Relaxed structures: TaNbO4

Hydrostatic pressure was applied to TaNbO4. The atoms and the lattice relaxed at each pressure.

TaNbO4 (Cmmm), at 4 GPa, relaxed in PBE (GPAW):
{"group": "Cmmm", "cell": {"a": 6.993, "b": 7.0, "c": 2.888}, "sites": [["Nb", "2a", 0, 0, 0], ["O", "4g", 0.2102, 0.5, 0], ["O", "4j", 0, 0.2137, 0.5], ["Ta", "2c", 0, 0.5, 0.5]]}

TaNbO4 (Cmmm), at 8 GPa, relaxed in PBE (GPAW):
{"group": "Cmmm", "cell": {"a": 6.961, "b": 6.969, "c": 2.871}, "sites": [["Nb", "2a", 0, 0, 0], ["O", "4g", 0.2108, 0.5, 0], ["O", "4j", 0, 0.2139, 0.5], ["Ta", "2c", 0, 0.5, 0.5]]}

TaNbO4 (Cmmm), at 12 GPa, relaxed in PBE (GPAW):
{"group": "Cmmm", "cell": {"a": 6.93, "b": 6.94, "c": 2.856}, "sites": [["Nb", "2a", 0, 0, 0], ["O", "4g", 0.2113, 0.5, 0], ["O", "4j", 0, 0.2141, 0.5], ["Ta", "2c", 0, 0.5, 0.5]]}
